Relaxed structures: ZnS

The amount of Cr in ZnS was varied, by putting it in place of one Zn atom in cells of 36, 16 and 8 atoms. In each cell the atoms and the lattice relaxed.

ZnS (P63mc), relaxed in WC (GPAW):
{"group": "P6_3mc", "cell": {"a": 3.782, "c": 6.208}, "sites": [["S", "2b", "1/3", "2/3", 0.3745], ["Zn", "2b", "1/3", "2/3", 0.0003]]}

Cr substituting for Zn in ZnS (P63mc), 5.56% Cr, spin-polarized, relaxed in r2SCAN (our DFT code):
{"group": "R3m", "cell": {"a": 11.418, "c": 18.824}, "sites": [["Cr", "3a", 0, 0, 0.8915], ["S", "3a", 0, 0, 0.019], ["S", "3a", 0, 0, 0.347], ["S", "3a", 0, 0, 0.6795], ["S", "9b", 0.2213, 0.4426, 0.5116], ["S", "9b", 0.2218, 0.4436, 0.8482], ["S", "9b", 0.2222, 0.4443, 0.1799], ["S", "18c", 0.0009, 0.334, 0.6799], ["Zn", "3a", 0, 0, 0.2225], ["Zn", "3a", 0, 0, 0.5552], ["Zn", "9b", 0.2216, 0.4432, 0.7242], ["Zn", "9b", 0.2218, 0.4437, 0.3875], ["Zn", "9b", 0.2221, 0.4442, 0.0554], ["Zn", "18c", 0.0002, 0.3343, 0.2223]]}

Cr substituting for Zn in ZnS (P63mc), 5.56% Cr, spin-polarized, relaxed in PBEsol (our DFT code):
{"group": "R3m", "cell": {"a": 11.335, "c": 18.703}, "sites": [["Cr", "3a", 0, 0, 0.8917], ["S", "3a", 0, 0, 0.0176], ["S", "3a", 0, 0, 0.347], ["S", "3a", 0, 0, 0.6795], ["S", "9b", 0.2215, 0.1108, 0.8453], ["S", "9b", 0.2218, 0.4437, 0.848], ["S", "9b", 0.2221, 0.4443, 0.1799], ["S", "18c", 0.0008, 0.334, 0.6799], ["Zn", "3a", 0, 0, 0.2225], ["Zn", "3a", 0, 0, 0.5553], ["Zn", "9b", 0.2217, 0.4434, 0.724], ["Zn", "9b", 0.2219, 0.4439, 0.3878], ["Zn", "9b", 0.2221, 0.4442, 0.0555], ["Zn", "18c", 0.0011, 0.3335, 0.5557]]}

Cr substituting for Zn in ZnS (P63mc), 12.5% Cr, spin-polarized, relaxed in r2SCAN (our DFT code):
16
Lattice="-3.7759 -0.0149 -6.3032 3.7759 -0.0149 -6.3032 -3.7759 -6.657 -0.0157" pbc="T T T"
S -1.898 -1.117 -10.26
S -3.776 -4.419 -10.173
Zn -1.884 -5.578 -9.475
Zn 0 -2.229 -9.481
S -5.682 -5.608 -7.134
S -1.87 -5.608 -7.134
S -3.776 -2.256 -7.075
S 0 -2.198 -7.145
Zn -3.776 -4.478 -6.328
Cr 0 -4.447 -6.281
Zn -1.882 -1.134 -6.296
Zn 1.882 -1.134 -6.296
S -3.776 -4.431 -3.975
S -1.878 -1.102 -3.957
Zn -1.892 -5.563 -3.172
Zn 0 -2.206 -3.11

Cr substituting for Zn in ZnS (P63mc), 12.5% Cr, spin-polarized, relaxed in PBEsol (our DFT code):
16
Lattice="-3.7771 -0.0197 -6.2382 3.7771 -0.0197 -6.2382 -3.7771 -6.56 -0.0208" pbc="T T T"
S -1.893 -1.122 -10.151
S -3.777 -4.383 -10.123
Zn -1.893 -5.503 -9.377
Zn 0 -2.216 -9.375
S -5.666 -5.497 -7.054
S -1.888 -5.497 -7.054
S -3.777 -2.207 -7.015
S 0 -2.205 -7.043
Zn -3.777 -4.402 -6.252
Cr 0 -4.394 -6.235
Zn -1.882 -1.116 -6.237
Zn 1.882 -1.116 -6.237
S -3.777 -4.386 -3.923
S -1.884 -1.103 -3.913
Zn -1.884 -5.484 -3.139
Zn 0 -2.184 -3.097

Cr substituting for Zn in ZnS (P63mc), 25% Cr, spin-polarized, relaxed in r2SCAN (our DFT code):
8
Lattice="3.7942 0 0 -1.8971 3.2858 0 0 0 12.762" pbc="T T T"
Cr 0 2.191 0.017
S 0 2.191 2.455
Zn 1.897 1.095 3.265
S 1.897 1.095 5.61
Zn 0 2.191 6.391
S 0 2.191 8.737
Zn 1.897 1.095 9.514
S 1.897 1.095 11.863

Cr substituting for Zn in ZnS (P63mc), 25% Cr, spin-polarized, relaxed in PBEsol (our DFT code):
8
Lattice="3.7658 0 0 -1.8829 3.2613 0 0 0 12.6115" pbc="T T T"
Cr 0 2.174 0.013
S 0 2.174 2.394
Zn 1.883 1.087 3.206
S 1.883 1.087 5.533
Zn 0 2.174 6.316
S 0 2.174 8.645
Zn 1.883 1.087 9.424
S 1.883 1.087 11.758

Cr substituting for Zn in ZnS (P63mc), 25% Cr, spin-polarized, relaxed in WC (GPAW):
8
Lattice="3.7667 0 0 -1.8834 3.2621 0 0 0 12.6228" pbc="T T T"
Cr 0 2.175 0.015
S 0 2.175 2.401
Zn 1.883 1.087 3.212
S 1.883 1.087 5.539
Zn 0 2.175 6.322
S 0 2.175 8.651
Zn 1.883 1.087 9.428
S 1.883 1.087 11.762

Cr substituting for Zn in ZnS (P63mc), 25% Cr, spin-polarized, relaxed in SCAN (VASP):
8
Lattice="3.7836 0 0 -1.8918 3.2767 0 0 0 12.7179" pbc="T T T"
Cr 0 2.184 0.019
S 0 2.184 2.451
Zn 1.892 1.092 3.253
S 1.892 1.092 5.593
Zn 0 2.184 6.367
S 0 2.184 8.708
Zn 1.892 1.092 9.477
S 1.892 1.092 11.82
